Crystal record: Ta3WC4 (Pm-3m)

Ta3WC4 was derived from TaC (Fm-3m) by replacing 25% of the Ta by W in an ordered pattern.

Method
PBEsol: plane-wave DFT, gave the structure
PET-OMAD-S: machine-learned potential, relaxed for itself

Computing times, on virtual CPUs of a shared Intel Xeon (Granite Rapids) server
Method | k-points | One run
PBEsol | 8×8×8 | 29 s on 1 CPU
r2SCAN | 8×8×8 | 20 s on 1 CPU
PET-OMAD-S | n/a | under 1 s on 1 CPU
One run is the wall time to compute the 8-atom cell from scratch, at fixed geometry with those k-points, plus any analysis of its bands, orbitals and charges, which differs between methods.

The density of states is a broadened average over interpolated bands, and can be 20% or more from the value at the Fermi level itself. The orbitals' densities at the program's own Fermi level add up to more than the PBEsol density of states. Two such values in three are over 10% too low, and some by half. PBEsol: This metal's shear constants change too much with the k-mesh or smearing to give. The formation energy's elemental references include diamond-cubic C.

Structure
The crystal is cubic (Pm-3m). Its primitive cell in fractional coordinates:
a, b, c = 4.415, 4.415, 4.415 Å; α, β, γ = 90°, 90°, 90°
C 0.5 0.5 0.5
C 0.5 0 0
C 0 0.5 0
C 0 0 0.5
W 0 0 0
Ta 0 0.5 0.5
Ta 0.5 0 0.5
Ta 0.5 0.5 0

Properties
Property | PBEsol | PET-OMAD-S
Formation energy (eV/atom) | −0.453 | −0.456
Volume per atom (Å³) | 10.76 | 10.77
Bulk modulus (GPa) | 356 | 321
Density of states within 0.4 eV of E_F (states/eV per atom) | 0.35 | n/a

It has no band gap in PBEsol, and the states at the Fermi level are mainly Ta d and W d.

Stability
At 0 K, PBEsol finds no imaginary vibration at the zone centre, though PET-OMAD-S finds it unstable, with imaginary vibration at the zone centre (down to 77i cm⁻¹).